Relaxed structures: Ga4NAs3

In Ga4NAs3, every Ga atom was replaced by B, Al or In. Each began in the structure of Ga4NAs3, and the atoms and the lattice relaxed within its symmetry.

Ga4NAs3 (Pmm2), relaxed in LDA (GPAW):
{"group": "Pmm2", "cell": {"a": 3.777, "b": 7.646, "c": 5.284}, "sites": [["As", "1a", 0, 0, 0.2464], ["As", "2h", 0.5, 0.2711, 0.7476], ["Ga", "1c", 0.5, 0, 0.526], ["Ga", "1d", 0.5, 0.5, 0.4308], ["Ga", "2g", 0, 0.2885, 0.0273], ["N", "1b", 0, 0.5, 0.247]]}

Ga4NAs3 (Pmm2), relaxed in SOGGA (VASP):
{"group": "Pmm2", "cell": {"a": 3.785, "b": 7.655, "c": 5.28}, "sites": [["As", "1a", 0, 0, 0.2461], ["As", "2h", 0.5, 0.2712, 0.7478], ["Ga", "1c", 0.5, 0, 0.5266], ["Ga", "1d", 0.5, 0.5, 0.4296], ["Ga", "2g", 0, 0.2901, 0.0284], ["N", "1b", 0, 0.5, 0.2453]]}

Ga4NAs3 (Pmm2), relaxed in r2SCAN+D3(BJ) (our DFT code):
{"group": "Pmm2", "cell": {"a": 3.791, "b": 7.65, "c": 5.278}, "sites": [["As", "1a", 0, 0, 0.2476], ["As", "2h", 0.5, 0.2699, 0.7483], ["Ga", "1c", 0.5, 0, 0.5245], ["Ga", "1d", 0.5, 0.5, 0.4332], ["Ga", "2g", 0, 0.289, 0.027], ["N", "1b", 0, 0.5, 0.2441]]}

Ga4NAs3 (Pmm2), relaxed in HSE03 (our DFT code):
{"group": "Pmm2", "cell": {"a": 3.818, "b": 7.703, "c": 5.324}, "sites": [["As", "1a", 0, 0, 0.2476], ["As", "2h", 0.5, 0.2701, 0.7485], ["Ga", "1c", 0.5, 0, 0.5242], ["Ga", "1d", 0.5, 0.5, 0.4332], ["Ga", "2g", 0, 0.29, 0.0273], ["N", "1b", 0, 0.5, 0.2434]]}

B4NAs3 (Pmm2), unstable to distortion according to a learned potential, relaxed in r2SCAN (our DFT code):
{"group": "Pmm2", "cell": {"a": 3.217, "b": 6.435, "c": 4.48}, "sites": [["As", "1a", 0, 0, 0.2562], ["As", "2h", 0.5, 0.2689, 0.7491], ["B", "1c", 0.5, 0, 0.5261], ["B", "1d", 0.5, 0.5, 0.4355], ["B", "2g", 0, 0.2965, 0.0269], ["N", "1b", 0, 0.5, 0.2302]]}

B4NAs3 (Pmm2), unstable to distortion according to a learned potential, relaxed in PBEsol (our DFT code):
{"group": "Pmm2", "cell": {"a": 3.195, "b": 6.417, "c": 4.464}, "sites": [["As", "1a", 0, 0, 0.2547], ["As", "2h", 0.5, 0.2698, 0.7487], ["B", "1c", 0.5, 0, 0.5274], ["B", "1d", 0.5, 0.5, 0.4311], ["B", "2g", 0, 0.297, 0.0287], ["N", "1b", 0, 0.5, 0.232]]}

B4NAs3 (Pmm2), unstable to distortion according to a learned potential, relaxed in SOGGA (VASP):
{"group": "Pmm2", "cell": {"a": 3.189, "b": 6.416, "c": 4.459}, "sites": [["As", "1a", 0, 0, 0.2537], ["As", "2h", 0.5, 0.2703, 0.7484], ["B", "1c", 0.5, 0, 0.5281], ["B", "1d", 0.5, 0.5, 0.4291], ["B", "2g", 0, 0.2974, 0.0296], ["N", "1b", 0, 0.5, 0.233]]}

B4NAs3 (Pmm2), unstable to distortion according to a learned potential, relaxed in HSE06 (our DFT code):
{"group": "Pmm2", "cell": {"a": 3.198, "b": 6.413, "c": 4.468}, "sites": [["As", "1a", 0, 0, 0.2556], ["As", "2h", 0.5, 0.2695, 0.7489], ["B", "1c", 0.5, 0, 0.5268], ["B", "1d", 0.5, 0.5, 0.4324], ["B", "2g", 0, 0.297, 0.0278], ["N", "1b", 0, 0.5, 0.2317]]}

B4NAs3 (Pmm2), unstable to distortion according to a learned potential, relaxed in HSE03 (our DFT code):
{"group": "Pmm2", "cell": {"a": 3.201, "b": 6.417, "c": 4.471}, "sites": [["As", "1a", 0, 0, 0.2557], ["As", "2h", 0.5, 0.2695, 0.7489], ["B", "1c", 0.5, 0, 0.5268], ["B", "1d", 0.5, 0.5, 0.4325], ["B", "2g", 0, 0.2971, 0.0278], ["N", "1b", 0, 0.5, 0.2315]]}

B4NAs3 (Pmm2), unstable to distortion according to a learned potential, relaxed in LDA (CP2K):
{"group": "Pmm2", "cell": {"a": 3.167, "b": 6.364, "c": 4.433}, "sites": [["As", "1a", 0, 0, 0.2552], ["As", "2h", 0.5, 0.2696, 0.7488], ["B", "1c", 0.5, 0, 0.5271], ["B", "1d", 0.5, 0.5, 0.4314], ["B", "2g", 0, 0.2964, 0.0282], ["N", "1b", 0, 0.5, 0.2322]]}

Al4NAs3 (Pmm2), relaxed in r2SCAN (our DFT code):
{"group": "Pmm2", "cell": {"a": 3.778, "b": 7.677, "c": 5.243}, "sites": [["Al", "1c", 0.5, 0, 0.5274], ["Al", "1d", 0.5, 0.5, 0.4244], ["Al", "2g", 0, 0.2933, 0.0327], ["As", "1a", 0, 0, 0.2445], ["As", "2h", 0.5, 0.2728, 0.7483], ["N", "1b", 0, 0.5, 0.2416]]}

Al4NAs3 (Pmm2), relaxed in SOGGA (VASP):
{"group": "Pmm2", "cell": {"a": 3.757, "b": 7.692, "c": 5.205}, "sites": [["Al", "1c", 0.5, 0, 0.5323], ["Al", "1d", 0.5, 0.5, 0.4161], ["Al", "2g", 0, 0.2944, 0.0359], ["As", "1a", 0, 0, 0.2412], ["As", "2h", 0.5, 0.2754, 0.7467], ["N", "1b", 0, 0.5, 0.2454]]}

Al4NAs3 (Pmm2), relaxed in r2SCAN+D3(BJ) (our DFT code):
{"group": "Pmm2", "cell": {"a": 3.76, "b": 7.648, "c": 5.215}, "sites": [["Al", "1c", 0.5, 0, 0.528], ["Al", "1d", 0.5, 0.5, 0.4234], ["Al", "2g", 0, 0.2931, 0.0331], ["As", "1a", 0, 0, 0.2438], ["As", "2h", 0.5, 0.2731, 0.7481], ["N", "1b", 0, 0.5, 0.2425]]}

Al4NAs3 (Pmm2), relaxed in HSE06 (our DFT code):
{"group": "Pmm2", "cell": {"a": 3.776, "b": 7.677, "c": 5.24}, "sites": [["Al", "1c", 0.5, 0, 0.5283], ["Al", "1d", 0.5, 0.5, 0.4228], ["Al", "2g", 0, 0.2939, 0.0331], ["As", "1a", 0, 0, 0.2444], ["As", "2h", 0.5, 0.2735, 0.7481], ["N", "1b", 0, 0.5, 0.242]]}

Al4NAs3 (Pmm2), relaxed in HSE03 (our DFT code):
{"group": "Pmm2", "cell": {"a": 3.779, "b": 7.683, "c": 5.244}, "sites": [["Al", "1c", 0.5, 0, 0.5283], ["Al", "1d", 0.5, 0.5, 0.4226], ["Al", "2g", 0, 0.294, 0.0332], ["As", "1a", 0, 0, 0.2443], ["As", "2h", 0.5, 0.2735, 0.7482], ["N", "1b", 0, 0.5, 0.242]]}

Al4NAs3 (Pmm2), relaxed in LDA (CP2K):
{"group": "Pmm2", "cell": {"a": 3.741, "b": 7.626, "c": 5.185}, "sites": [["Al", "1c", 0.5, 0, 0.5303], ["Al", "1d", 0.5, 0.5, 0.4203], ["Al", "2g", 0, 0.2938, 0.0336], ["As", "1a", 0, 0, 0.2437], ["As", "2h", 0.5, 0.2742, 0.7477], ["N", "1b", 0, 0.5, 0.243]]}

In4NAs3 (Pmm2), relaxed in SOGGA (VASP):
{"group": "Pmm2", "cell": {"a": 4.077, "b": 8.273, "c": 5.721}, "sites": [["As", "1a", 0, 0, 0.2462], ["As", "2h", 0.5, 0.2719, 0.747], ["In", "1c", 0.5, 0, 0.5281], ["In", "1d", 0.5, 0.5, 0.4298], ["In", "2g", 0, 0.2847, 0.027], ["N", "1b", 0, 0.5, 0.2479]]}

In4NAs3 (Pmm2), relaxed in r2SCAN+D3(BJ) (our DFT code):
{"group": "Pmm2", "cell": {"a": 4.094, "b": 8.293, "c": 5.724}, "sites": [["As", "1a", 0, 0, 0.2466], ["As", "2h", 0.5, 0.2709, 0.7474], ["In", "1c", 0.5, 0, 0.5263], ["In", "1d", 0.5, 0.5, 0.4321], ["In", "2g", 0, 0.2842, 0.0264], ["N", "1b", 0, 0.5, 0.2473]]}

In4NAs3 (Pmm2), relaxed in HSE03 (our DFT code):
{"group": "Pmm2", "cell": {"a": 4.113, "b": 8.325, "c": 5.765}, "sites": [["As", "1a", 0, 0, 0.247], ["As", "2h", 0.5, 0.2706, 0.7478], ["In", "1c", 0.5, 0, 0.5253], ["In", "1d", 0.5, 0.5, 0.4333], ["In", "2g", 0, 0.285, 0.0263], ["N", "1b", 0, 0.5, 0.2462]]}

Al4NAs3 (Pmm2), held on the lattice of Ga4NAs3, relaxed in r2SCAN (our DFT code):
{"group": "Pmm2", "cell": {"a": 3.81, "b": 7.683, "c": 5.304}, "sites": [["Al", "1c", 0.5, 0, 0.5261], ["Al", "1d", 0.5, 0.5, 0.426], ["Al", "2g", 0, 0.2935, 0.0316], ["As", "1a", 0, 0, 0.2462], ["As", "2h", 0.5, 0.2725, 0.7492], ["N", "1b", 0, 0.5, 0.2402]]}

Al4NAs3 (Pmm2), held on the lattice of Ga4NAs3, relaxed in PBEsol (our DFT code):
{"group": "Pmm2", "cell": {"a": 3.798, "b": 7.675, "c": 5.299}, "sites": [["Al", "1c", 0.5, 0, 0.5288], ["Al", "1d", 0.5, 0.5, 0.4208], ["Al", "2g", 0, 0.2941, 0.033], ["As", "1a", 0, 0, 0.2446], ["As", "2h", 0.5, 0.2742, 0.7485], ["N", "1b", 0, 0.5, 0.2427]]}

Al4NAs3 (Pmm2), held on the lattice of Ga4NAs3, relaxed in SOGGA (VASP):
{"group": "Pmm2", "cell": {"a": 3.785, "b": 7.654, "c": 5.28}, "sites": [["Al", "1c", 0.5, 0, 0.5304], ["Al", "1d", 0.5, 0.5, 0.4175], ["Al", "2g", 0, 0.2943, 0.034], ["As", "1a", 0, 0, 0.2436], ["As", "2h", 0.5, 0.2753, 0.7481], ["N", "1b", 0, 0.5, 0.2443]]}

Al4NAs3 (Pmm2), held on the lattice of Ga4NAs3, relaxed in r2SCAN+D3(BJ) (our DFT code):
{"group": "Pmm2", "cell": {"a": 3.791, "b": 7.65, "c": 5.278}, "sites": [["Al", "1c", 0.5, 0, 0.5266], ["Al", "1d", 0.5, 0.5, 0.425], ["Al", "2g", 0, 0.2932, 0.0319], ["As", "1a", 0, 0, 0.2456], ["As", "2h", 0.5, 0.2728, 0.749], ["N", "1b", 0, 0.5, 0.2412]]}

Al4NAs3 (Pmm2), held on the lattice of Ga4NAs3, relaxed in HSE06 (our DFT code):
{"group": "Pmm2", "cell": {"a": 3.812, "b": 7.694, "c": 5.318}, "sites": [["Al", "1c", 0.5, 0, 0.5266], ["Al", "1d", 0.5, 0.5, 0.425], ["Al", "2g", 0, 0.2941, 0.0319], ["As", "1a", 0, 0, 0.2463], ["As", "2h", 0.5, 0.273, 0.7491], ["N", "1b", 0, 0.5, 0.2402]]}

Al4NAs3 (Pmm2), held on the lattice of Ga4NAs3, relaxed in HSE03 (our DFT code):
{"group": "Pmm2", "cell": {"a": 3.818, "b": 7.703, "c": 5.324}, "sites": [["Al", "1c", 0.5, 0, 0.5267], ["Al", "1d", 0.5, 0.5, 0.4249], ["Al", "2g", 0, 0.2943, 0.0319], ["As", "1a", 0, 0, 0.2463], ["As", "2h", 0.5, 0.273, 0.7491], ["N", "1b", 0, 0.5, 0.2401]]}

Al4NAs3 (Pmm2), held on the lattice of Ga4NAs3, relaxed in LDA (CP2K):
{"group": "Pmm2", "cell": {"a": 3.775, "b": 7.625, "c": 5.269}, "sites": [["Al", "1c", 0.5, 0, 0.5285], ["Al", "1d", 0.5, 0.5, 0.4225], ["Al", "2g", 0, 0.2939, 0.032], ["As", "1a", 0, 0, 0.2459], ["As", "2h", 0.5, 0.2738, 0.7488], ["N", "1b", 0, 0.5, 0.2414]]}
